Relaxed structures: Ta2Co

In Ta2Co, every Ta atom was replaced by Sc, V, Zr or Nb. Each began in the structure of Ta2Co, and the atoms and the lattice relaxed within its symmetry.

Ta2Co (I4/mcm), relaxed in BLYP (VASP):
{"group": "I4/mcm", "cell": {"a": 6.196, "c": 5.044}, "sites": [["Co", "4a", 0, 0, 0.25], ["Ta", "8h", 0.1608, 0.3392, 0.5]]}

Ta2Co (I4/mcm), relaxed in MS-B86bl (VASP):
{"group": "I4/mcm", "cell": {"a": 6.063, "c": 4.948}, "sites": [["Co", "4a", 0, 0, 0.25], ["Ta", "8h", 0.1613, 0.3387, 0.5]]}

Ta2Co (I4/mcm), relaxed in HSE03 (our DFT code):
{"group": "I4/mcm", "cell": {"a": 6.049, "c": 5.004}, "sites": [["Co", "4a", 0, 0, 0.25], ["Ta", "8h", 0.1623, 0.3377, 0]]}

Ta2Co (I4/mcm), relaxed in vdW-DF-cx (SIESTA):
{"group": "I4/mcm", "cell": {"a": 6.077, "c": 4.932}, "sites": [["Co", "4a", 0, 0, 0.25], ["Ta", "8h", 0.1607, 0.3393, 0.5]]}

Sc2Co (I4/mcm), relaxed in BLYP (VASP):
{"group": "I4/mcm", "cell": {"a": 6.324, "c": 5.744}, "sites": [["Co", "4a", 0, 0, 0.25], ["Sc", "8h", 0.1802, 0.3198, 0]]}

Sc2Co (I4/mcm), relaxed in MS-B86bl (VASP):
{"group": "I4/mcm", "cell": {"a": 6.322, "c": 5.667}, "sites": [["Co", "4a", 0, 0, 0.25], ["Sc", "8h", 0.1795, 0.3205, 0]]}

Sc2Co (I4/mcm), relaxed in HSE03 (our DFT code):
{"group": "I4/mcm", "cell": {"a": 6.255, "c": 5.68}, "sites": [["Co", "4a", 0, 0, 0.25], ["Sc", "8h", 0.1819, 0.3181, 0]]}

V2Co (I4/mcm), relaxed in BLYP (VASP):
{"group": "I4/mcm", "cell": {"a": 5.723, "c": 4.794}, "sites": [["Co", "4a", 0, 0, 0.25], ["V", "8h", 0.155, 0.345, 0]]}

V2Co (I4/mcm), relaxed in MS-B86bl (VASP):
{"group": "I4/mcm", "cell": {"a": 5.633, "c": 4.71}, "sites": [["Co", "4a", 0, 0, 0.25], ["V", "8h", 0.1571, 0.3429, 0]]}

V2Co (I4/mcm), relaxed in HSE03 (our DFT code):
{"group": "I4/mcm", "cell": {"a": 5.56, "c": 4.734}, "sites": [["Co", "4a", 0, 0, 0.25], ["V", "8h", 0.1557, 0.3443, 0]]}

V2Co (I4/mcm), relaxed in vdW-DF-cx (SIESTA):
{"group": "I4/mcm", "cell": {"a": 5.629, "c": 4.672}, "sites": [["Co", "4a", 0, 0, 0.25], ["V", "8h", 0.156, 0.344, 0]]}

Zr2Co (I4/mcm), relaxed in BLYP (VASP):
{"group": "I4/mcm", "cell": {"a": 6.371, "c": 5.682}, "sites": [["Co", "4a", 0, 0, 0.25], ["Zr", "8h", 0.1753, 0.3247, 0]]}

Zr2Co (I4/mcm), relaxed in MS-B86bl (VASP):
{"group": "I4/mcm", "cell": {"a": 6.293, "c": 5.545}, "sites": [["Co", "4a", 0, 0, 0.25], ["Zr", "8h", 0.1744, 0.3256, 0]]}

Zr2Co (I4/mcm), relaxed in HSE03 (our DFT code):
{"group": "I4/mcm", "cell": {"a": 6.249, "c": 5.619}, "sites": [["Co", "4a", 0, 0, 0.25], ["Zr", "8h", 0.1769, 0.3231, 0]]}

Nb2Co (I4/mcm), relaxed in BLYP (VASP):
{"group": "I4/mcm", "cell": {"a": 6.182, "c": 5.074}, "sites": [["Co", "4a", 0, 0, 0.25], ["Nb", "8h", 0.1594, 0.3406, 0]]}

Nb2Co (I4/mcm), relaxed in MS-B86bl (VASP):
{"group": "I4/mcm", "cell": {"a": 6.065, "c": 4.984}, "sites": [["Co", "4a", 0, 0, 0.25], ["Nb", "8h", 0.1602, 0.3398, 0]]}

Nb2Co (I4/mcm), relaxed in HSE03 (our DFT code):
{"group": "I4/mcm", "cell": {"a": 6.022, "c": 5.029}, "sites": [["Co", "4a", 0, 0, 0.25], ["Nb", "8h", 0.1604, 0.3396, 0]]}

V2Co (I4/mcm), held on the lattice of Ta2Co, relaxed in r2SCAN (our DFT code):
{"group": "I4/mcm", "cell": {"a": 6.079, "c": 4.966}, "sites": [["Co", "4a", 0, 0, 0.25], ["V", "8h", 0.1621, 0.3379, 0]]}

V2Co (I4/mcm), held on the lattice of Ta2Co, relaxed in PBEsol (our DFT code):
{"group": "I4/mcm", "cell": {"a": 6.059, "c": 4.922}, "sites": [["Co", "4a", 0, 0, 0.25], ["V", "8h", 0.1619, 0.3381, 0.5]]}

V2Co (I4/mcm), held on the lattice of Ta2Co, relaxed in BLYP (VASP):
{"group": "I4/mcm", "cell": {"a": 6.196, "c": 5.044}, "sites": [["Co", "4a", 0, 0, 0.25], ["V", "8h", 0.1605, 0.3395, 0.5]]}

V2Co (I4/mcm), held on the lattice of Ta2Co, relaxed in MS-B86bl (VASP):
{"group": "I4/mcm", "cell": {"a": 6.064, "c": 4.948}, "sites": [["Co", "4a", 0, 0, 0.25], ["V", "8h", 0.1615, 0.3385, 0.5]]}

V2Co (I4/mcm), held on the lattice of Ta2Co, relaxed in HSE03 (our DFT code):
{"group": "I4/mcm", "cell": {"a": 6.049, "c": 5.004}, "sites": [["Co", "4a", 0, 0, 0.25], ["V", "8h", 0.16, 0.34, 0]]}

V2Co (I4/mcm), held on the lattice of Ta2Co, relaxed in HSE06 (our DFT code):
{"group": "I4/mcm", "cell": {"a": 6.044, "c": 5.008}, "sites": [["Co", "4a", 0, 0, 0.25], ["V", "8h", 0.16, 0.34, 0]]}
